Relaxed structures: LaOCl

Biaxial strain was applied to LaOCl in the (100) plane. Positive strain is tensile. The atoms and the rest of the lattice relaxed, so that the only stress is the imposed one.

LaOCl (P4/nmm), +1.5% biaxial strain in the (100) plane, relaxed in PBE (VASP):
{"group": "Pmmn", "origin": 2, "cell": {"a": 4.086, "b": 4.191, "c": 7.091}, "sites": [["Cl", "2b", 0.25, 0.75, 0.6329], ["La", "2b", 0.25, 0.75, 0.1715], ["O", "2a", 0.25, 0.25, 0.0002]]}

LaOCl (P4/nmm), +1.5% biaxial strain in the (100) plane, relaxed in LAK (VASP):
{"group": "Pmmn", "origin": 2, "cell": {"a": 4.113, "b": 4.224, "c": 7.093}, "sites": [["Cl", "2b", 0.25, 0.75, 0.631], ["La", "2b", 0.25, 0.75, 0.1728], ["O", "2a", 0.25, 0.25, 0.9998]]}

LaOCl (P4/nmm), +3% biaxial strain in the (100) plane, relaxed in PBE (VASP):
{"group": "Pmmn", "origin": 2, "cell": {"a": 4.048, "b": 4.253, "c": 7.195}, "sites": [["Cl", "2b", 0.25, 0.75, 0.6356], ["La", "2b", 0.25, 0.75, 0.1694], ["O", "2a", 0.25, 0.25, 0]]}

LaOCl (P4/nmm), +3% biaxial strain in the (100) plane, relaxed in LAK (VASP):
{"group": "Pmmn", "origin": 2, "cell": {"a": 4.069, "b": 4.286, "c": 7.197}, "sites": [["Cl", "2b", 0.25, 0.75, 0.633], ["La", "2b", 0.25, 0.75, 0.1711], ["O", "2a", 0.25, 0.25, 0.9994]]}

LaOCl (P4/nmm), +4.5% biaxial strain in the (100) plane, relaxed in PBE (VASP):
{"group": "Pmmn", "origin": 2, "cell": {"a": 4.015, "b": 4.315, "c": 7.3}, "sites": [["Cl", "2b", 0.25, 0.75, 0.6393], ["La", "2b", 0.25, 0.75, 0.1671], ["O", "2a", 0.25, 0.25, 0.9997]]}

LaOCl (P4/nmm), +4.5% biaxial strain in the (100) plane, relaxed in LAK (VASP):
{"group": "Pmmn", "origin": 2, "cell": {"a": 4.029, "b": 4.349, "c": 7.302}, "sites": [["Cl", "2b", 0.25, 0.75, 0.6353], ["La", "2b", 0.25, 0.75, 0.1695], ["O", "2a", 0.25, 0.25, 0.9987]]}

LaOCl (P4/nmm), +4.5% biaxial strain in the (100) plane, other dimensions held, relaxed in PBE (VASP):
{"group": "Pmmn", "origin": 2, "cell": {"a": 4.129, "b": 4.315, "c": 7.3}, "sites": [["Cl", "2b", 0.25, 0.75, 0.6418], ["La", "2b", 0.25, 0.75, 0.1634], ["O", "2a", 0.25, 0.25, 0.9992]]}

LaOCl (P4/nmm), +4.5% biaxial strain in the (100) plane, other dimensions held, relaxed in LAK (VASP):
{"group": "Pmmn", "origin": 2, "cell": {"a": 4.162, "b": 4.349, "c": 7.302}, "sites": [["Cl", "2b", 0.25, 0.75, 0.6372], ["La", "2b", 0.25, 0.75, 0.1658], ["O", "2a", 0.25, 0.25, 0.9985]]}
